Relaxed structures: NaBeP

In NaBeP, a fraction x of the P atoms was replaced by As. Every composition used one cell of 12 atoms with 4 of these sites, and the atoms and the lattice relaxed.

NaBeP (P4/nmm), relaxed in r2SCAN+D3(BJ)-ATM (our DFT code):
{"group": "P4/nmm", "origin": 2, "cell": {"a": 3.74, "c": 6.604}, "sites": [["Be", "2a", 0.25, 0.75, 0], ["Na", "2c", 0.25, 0.25, 0.6468], ["P", "2c", 0.25, 0.25, 0.1899]]}

NaBeP (P4/nmm), relaxed in r2SCAN-L (VASP):
{"group": "P4/nmm", "origin": 2, "cell": {"a": 3.747, "c": 6.626}, "sites": [["Be", "2a", 0.25, 0.75, 0], ["Na", "2c", 0.25, 0.25, 0.6464], ["P", "2c", 0.25, 0.25, 0.1899]]}

Na4Be4AsP3 (I4mm), relaxed in PBEsol (our DFT code):
{"group": "I4mm", "cell": {"a": 5.334, "c": 13.432}, "sites": [["As", "2a", 0, 0, 0.1523], ["Be", "8c", 0.245, 0.245, 0.7514], ["Na", "2a", 0, 0, 0.4248], ["Na", "2a", 0, 0, 0.9251], ["Na", "4b", 0, 0.5, 0.073], ["P", "2a", 0, 0, 0.658], ["P", "4b", 0, 0.5, 0.344]]}

Na4Be4AsP3 (I4mm), relaxed in r2SCAN+D3(BJ)-ATM (our DFT code):
{"group": "I4mm", "cell": {"a": 5.335, "c": 13.3}, "sites": [["As", "2a", 0, 0, 0.1511], ["Be", "8c", 0.2452, 0.2452, 0.7514], ["Na", "2a", 0, 0, 0.4256], ["Na", "2a", 0, 0, 0.9253], ["Na", "4b", 0, 0.5, 0.0726], ["P", "2a", 0, 0, 0.657], ["P", "4b", 0, 0.5, 0.3451]]}

Na4Be4AsP3 (I4mm), relaxed in r2SCAN-L (VASP):
{"group": "I4mm", "cell": {"a": 5.346, "c": 13.34}, "sites": [["As", "2a", 0, 0, 0.1505], ["Be", "8c", 0.2447, 0.2447, 0.7512], ["Na", "2a", 0, 0, 0.4266], ["Na", "2a", 0, 0, 0.9264], ["Na", "4b", 0, 0.5, 0.0727], ["P", "2a", 0, 0, 0.6566], ["P", "4b", 0, 0.5, 0.3448]]}

Na2Be2AsP (Imma), relaxed in PBEsol (our DFT code):
{"group": "Imma", "cell": {"a": 5.374, "b": 5.388, "c": 13.525}, "sites": [["As", "4e", 0, 0.25, 0.6521], ["Be", "8g", 0.25, 0.0104, 0.25], ["Na", "4e", 0, 0.25, 0.4258], ["Na", "4e", 0, 0.25, 0.9256], ["P", "4e", 0, 0.25, 0.1578]]}

Na2Be2AsP (Imma), relaxed in r2SCAN+D3(BJ)-ATM (our DFT code):
{"group": "Imma", "cell": {"a": 5.374, "b": 5.386, "c": 13.389}, "sites": [["As", "4e", 0, 0.25, 0.8491], ["Be", "8g", 0.25, 0.01, 0.25], ["Na", "4e", 0, 0.25, 0.0741], ["Na", "4e", 0, 0.25, 0.5737], ["P", "4e", 0, 0.25, 0.3433]]}

Na2Be2AsP (Imma), relaxed in r2SCAN-L (VASP):
{"group": "Imma", "cell": {"a": 5.385, "b": 5.398, "c": 13.419}, "sites": [["As", "4e", 0, 0.25, 0.6506], ["Be", "8g", 0.25, 0.0112, 0.25], ["Na", "4e", 0, 0.25, 0.427], ["Na", "4e", 0, 0.25, 0.9271], ["P", "4e", 0, 0.25, 0.1567]]}

Na4Be4As3P (I4mm), relaxed in PBEsol (our DFT code):
{"group": "I4mm", "cell": {"a": 5.426, "c": 13.601}, "sites": [["As", "2a", 0, 0, 0.6519], ["As", "4b", 0, 0.5, 0.3464], ["Be", "8c", 0.2445, 0.2445, 0.2486], ["Na", "2a", 0, 0, 0.4265], ["Na", "2a", 0, 0, 0.9262], ["Na", "4b", 0, 0.5, 0.0752], ["P", "2a", 0, 0, 0.1575]]}

Na4Be4As3P (I4mm), relaxed in r2SCAN+D3(BJ)-ATM (our DFT code):
{"group": "I4mm", "cell": {"a": 5.424, "c": 13.464}, "sites": [["As", "2a", 0, 0, 0.6507], ["As", "4b", 0, 0.5, 0.3476], ["Be", "8c", 0.2447, 0.2447, 0.2487], ["Na", "2a", 0, 0, 0.4266], ["Na", "2a", 0, 0, 0.9269], ["Na", "4b", 0, 0.5, 0.0748], ["P", "2a", 0, 0, 0.1564]]}

Na4Be4As3P (I4mm), relaxed in r2SCAN-L (VASP):
{"group": "I4mm", "cell": {"a": 5.443, "c": 13.54}, "sites": [["As", "2a", 0, 0, 0.6506], ["As", "4b", 0, 0.5, 0.3474], ["Be", "8c", 0.2434, 0.2434, 0.2484], ["Na", "2a", 0, 0, 0.4282], ["Na", "2a", 0, 0, 0.9233], ["Na", "4b", 0, 0.5, 0.0767], ["P", "2a", 0, 0, 0.1561]]}

NaBeAs (P4/nmm), relaxed in PBEsol (our DFT code):
{"group": "P4/nmm", "origin": 2, "cell": {"a": 3.868, "c": 6.839}, "sites": [["As", "2c", 0.25, 0.25, 0.1935], ["Be", "2a", 0.25, 0.75, 0], ["Na", "2c", 0.25, 0.25, 0.6492]]}

NaBeAs (P4/nmm), relaxed in r2SCAN+D3(BJ)-ATM (our DFT code):
{"group": "P4/nmm", "origin": 2, "cell": {"a": 3.867, "c": 6.769}, "sites": [["As", "2c", 0.25, 0.25, 0.1957], ["Be", "2a", 0.25, 0.75, 0], ["Na", "2c", 0.25, 0.25, 0.6485]]}

NaBeAs (P4/nmm), relaxed in r2SCAN-L (VASP):
{"group": "P4/nmm", "origin": 2, "cell": {"a": 3.878, "c": 6.791}, "sites": [["As", "2c", 0.25, 0.25, 0.1963], ["Be", "2a", 0.25, 0.75, 0], ["Na", "2c", 0.25, 0.25, 0.6518]]}
